Relaxed structures: TiCr

In TiCr, one Cr atom in 18 was replaced by V or Fe. All runs used one cell of 36 atoms, in which the atoms and the lattice relaxed.

TiCr (P63/mmc), relaxed in r2SCAN:
{"group": "P6_3/mmc", "cell": {"a": 4.861, "c": 8.276}, "sites": [["Cr", "6h", 0.1732, 0.3465, 0.25], ["Ti", "2a", 0, 0, 0], ["Ti", "4f", "1/3", "2/3", 0.5655]]}

TiCr (P63/mmc), relaxed in PBEsol:
{"group": "P6_3/mmc", "cell": {"a": 4.835, "c": 8.17}, "sites": [["Cr", "6h", 0.1731, 0.3461, 0.75], ["Ti", "2a", 0, 0, 0], ["Ti", "4f", "1/3", "2/3", 0.0655]]}

TiCr (P63/mmc), relaxed in r2SCAN+rVV10:
{"group": "P6_3/mmc", "cell": {"a": 4.851, "c": 8.247}, "sites": [["Cr", "6h", 0.1733, 0.3465, 0.75], ["Ti", "2a", 0, 0, 0], ["Ti", "4f", "1/3", "2/3", 0.0654]]}

TiCr (P63/mmc), relaxed in HSE06:
{"group": "P6_3/mmc", "cell": {"a": 4.807, "c": 8.338}, "sites": [["Cr", "6h", 0.1729, 0.3458, 0.25], ["Ti", "2a", 0, 0, 0], ["Ti", "4f", "1/3", "2/3", 0.5652]]}

TiCr (P63/mmc), relaxed in HISS:
{"group": "P6_3/mmc", "cell": {"a": 4.77, "c": 8.422}, "sites": [["Cr", "6h", 0.1708, 0.3416, 0.25], ["Ti", "2a", 0, 0, 0], ["Ti", "4f", "1/3", "2/3", 0.5662]]}

V substituting for Cr in TiCr (P63/mmc), 1 in 18, relaxed in r2SCAN:
{"group": "Amm2", "cell": {"a": 8.28, "b": 14.559, "c": 8.466}, "sites": [["Cr", "2b", 0.5, 0, 0.507], ["Cr", "4d", 0, 0.0811, 0.9147], ["Cr", "4d", 0, 0.0874, 0.4228], ["Cr", "4d", 0, 0.1668, 0.6603], ["Cr", "4d", 0, 0.2464, 0.4197], ["Cr", "4e", 0.5, 0.08, 0.7462], ["Cr", "4e", 0.5, 0.0864, 0.2471], ["Cr", "4e", 0.5, 0.1669, 0.0077], ["Cr", "4e", 0.5, 0.2466, 0.2471], ["Ti", "4c", 0.1856, 0, 0.6662], ["Ti", "4c", 0.2507, 0, 0.3345], ["Ti", "4c", 0.3173, 0, 0.9988], ["Ti", "8f", 0.1858, 0.1677, 0.1668], ["Ti", "8f", 0.2508, 0.1668, 0.8337], ["Ti", "8f", 0.316, 0.1668, 0.5007], ["V", "2a", 0, 0, 0.1578]]}

V substituting for Cr in TiCr (P63/mmc), 1 in 18, relaxed in PBEsol:
{"group": "Amm2", "cell": {"a": 8.175, "b": 14.49, "c": 8.41}, "sites": [["Cr", "2b", 0.5, 0, 0.507], ["Cr", "4d", 0, 0.0809, 0.9156], ["Cr", "4d", 0, 0.0869, 0.4219], ["Cr", "4d", 0, 0.1668, 0.6602], ["Cr", "4d", 0, 0.2465, 0.4198], ["Cr", "4e", 0.5, 0.0802, 0.7465], ["Cr", "4e", 0.5, 0.0865, 0.2468], ["Cr", "4e", 0.5, 0.1669, 0.0071], ["Cr", "4e", 0.5, 0.2468, 0.2473], ["Ti", "4c", 0.1854, 0, 0.6663], ["Ti", "4c", 0.2513, 0, 0.3346], ["Ti", "4c", 0.3172, 0, 0.9989], ["Ti", "8f", 0.1857, 0.1676, 0.1668], ["Ti", "8f", 0.2505, 0.1667, 0.8337], ["Ti", "8f", 0.3159, 0.1668, 0.5006], ["V", "2a", 0, 0, 0.1586]]}

V substituting for Cr in TiCr (P63/mmc), 1 in 18, relaxed in r2SCAN+rVV10:
{"group": "Amm2", "cell": {"a": 8.252, "b": 14.529, "c": 8.447}, "sites": [["Cr", "2b", 0.5, 0, 0.5068], ["Cr", "4d", 0, 0.0811, 0.9148], ["Cr", "4d", 0, 0.0874, 0.4229], ["Cr", "4d", 0, 0.1667, 0.6602], ["Cr", "4d", 0, 0.2466, 0.4196], ["Cr", "4e", 0.5, 0.08, 0.7463], ["Cr", "4e", 0.5, 0.0864, 0.2471], ["Cr", "4e", 0.5, 0.1669, 0.0077], ["Cr", "4e", 0.5, 0.2466, 0.2471], ["Ti", "4c", 0.1857, 0, 0.6662], ["Ti", "4c", 0.2506, 0, 0.3345], ["Ti", "4c", 0.3172, 0, 0.9988], ["Ti", "8f", 0.1858, 0.1677, 0.1668], ["Ti", "8f", 0.2508, 0.1667, 0.8337], ["Ti", "8f", 0.3159, 0.1668, 0.5007], ["V", "2a", 0, 0, 0.1581]]}

V substituting for Cr in TiCr (P63/mmc), 1 in 18, relaxed in HSE06 (doubtful: the cells may differ in a second way, such as a distortion that only some of them made, so their differences needn't come from the stated change):
{"group": "Amm2", "cell": {"a": 8.42, "b": 14.31, "c": 8.376}, "sites": [["Cr", "2a", 0, 0, 0.8382], ["Cr", "4d", 0, 0.0801, 0.0795], ["Cr", "4d", 0, 0.0859, 0.5822], ["Cr", "4d", 0, 0.1678, 0.3421], ["Cr", "4d", 0, 0.2481, 0.5821], ["Cr", "4e", 0.5, 0.0799, 0.749], ["Cr", "4e", 0.5, 0.089, 0.2371], ["Cr", "4e", 0.5, 0.166, 0.006], ["Cr", "4e", 0.5, 0.2352, 0.7632], ["Ti", "4c", 0.1805, 0, 0.3295], ["Ti", "4c", 0.2489, 0, 0.6607], ["Ti", "4c", 0.3169, 0, 0.9997], ["Ti", "8f", 0.1831, 0.165, 0.8364], ["Ti", "8f", 0.2476, 0.1695, 0.1718], ["Ti", "8f", 0.3141, 0.1679, 0.5005], ["V", "2b", 0.5, 0, 0.4648]]}

Fe substituting for Cr in TiCr (P63/mmc), 1 in 18, relaxed in r2SCAN:
{"group": "Amm2", "cell": {"a": 8.25, "b": 14.584, "c": 8.414}, "sites": [["Cr", "2a", 0, 0, 0.8365], ["Cr", "4d", 0, 0.0798, 0.0789], ["Cr", "4d", 0, 0.0853, 0.5806], ["Cr", "4d", 0, 0.1668, 0.3405], ["Cr", "4d", 0, 0.2462, 0.5788], ["Cr", "4e", 0.5, 0.0797, 0.2552], ["Cr", "4e", 0.5, 0.0884, 0.7582], ["Cr", "4e", 0.5, 0.1668, 0.9945], ["Cr", "4e", 0.5, 0.2482, 0.7524], ["Fe", "2b", 0.5, 0, 0.4936], ["Ti", "4c", 0.1849, 0, 0.3333], ["Ti", "4c", 0.2566, 0, 0.6638], ["Ti", "4c", 0.316, 0, 0.0002], ["Ti", "8f", 0.1853, 0.1662, 0.8323], ["Ti", "8f", 0.2492, 0.1666, 0.1669], ["Ti", "8f", 0.3161, 0.1659, 0.5001]]}

Fe substituting for Cr in TiCr (P63/mmc), 1 in 18, relaxed in PBEsol:
{"group": "Amm2", "cell": {"a": 8.151, "b": 14.495, "c": 8.371}, "sites": [["Cr", "2b", 0.5, 0, 0.504], ["Cr", "4d", 0, 0.0796, 0.9211], ["Cr", "4d", 0, 0.0877, 0.4237], ["Cr", "4d", 0, 0.1669, 0.6607], ["Cr", "4d", 0, 0.2481, 0.419], ["Cr", "4e", 0.5, 0.0801, 0.7461], ["Cr", "4e", 0.5, 0.0855, 0.2477], ["Cr", "4e", 0.5, 0.1667, 0.0068], ["Cr", "4e", 0.5, 0.2463, 0.2459], ["Fe", "2a", 0, 0, 0.1617], ["Ti", "4c", 0.184, 0, 0.6668], ["Ti", "4c", 0.2446, 0, 0.3308], ["Ti", "4c", 0.3149, 0, 0.0001], ["Ti", "8f", 0.1838, 0.1658, 0.1666], ["Ti", "8f", 0.2506, 0.1666, 0.8334], ["Ti", "8f", 0.3148, 0.1663, 0.4992]]}

Fe substituting for Cr in TiCr (P63/mmc), 1 in 18, relaxed in r2SCAN+rVV10:
{"group": "Amm2", "cell": {"a": 8.223, "b": 14.551, "c": 8.396}, "sites": [["Cr", "2a", 0, 0, 0.8366], ["Cr", "4d", 0, 0.0799, 0.0789], ["Cr", "4d", 0, 0.0853, 0.5807], ["Cr", "4d", 0, 0.1668, 0.3404], ["Cr", "4d", 0, 0.2462, 0.5788], ["Cr", "4e", 0.5, 0.0797, 0.2551], ["Cr", "4e", 0.5, 0.0883, 0.758], ["Cr", "4e", 0.5, 0.1668, 0.9944], ["Cr", "4e", 0.5, 0.2481, 0.7524], ["Fe", "2b", 0.5, 0, 0.4938], ["Ti", "4c", 0.185, 0, 0.3333], ["Ti", "4c", 0.2565, 0, 0.6638], ["Ti", "4c", 0.316, 0, 0.0002], ["Ti", "8f", 0.1853, 0.1662, 0.8324], ["Ti", "8f", 0.2492, 0.1666, 0.1668], ["Ti", "8f", 0.3161, 0.1659, 0.5001]]}

Fe substituting for Cr in TiCr (P63/mmc), 1 in 18, relaxed in HSE06 (doubtful: the cells may differ in a second way, such as a distortion that only some of them made, so their differences needn't come from the stated change):
{"group": "Amm2", "cell": {"a": 8.071, "b": 14.751, "c": 8.444}, "sites": [["Cr", "2a", 0, 0, 0.8212], ["Cr", "4d", 0, 0.0704, 0.0733], ["Cr", "4d", 0, 0.0772, 0.5875], ["Cr", "4d", 0, 0.1704, 0.3578], ["Cr", "4d", 0, 0.2395, 0.5664], ["Cr", "4e", 0.5, 0.0833, 0.2506], ["Cr", "4e", 0.5, 0.1025, 0.7682], ["Cr", "4e", 0.5, 0.168, 0.0028], ["Cr", "4e", 0.5, 0.2478, 0.2504], ["Fe", "2b", 0.5, 0, 0.4704], ["Ti", "4c", 0.1837, 0, 0.3343], ["Ti", "4c", 0.2795, 0, 0.6626], ["Ti", "4c", 0.3141, 0, 0.0012], ["Ti", "8f", 0.1857, 0.1655, 0.8313], ["Ti", "8f", 0.2373, 0.1659, 0.1669], ["Ti", "8f", 0.3131, 0.1664, 0.5014]]}
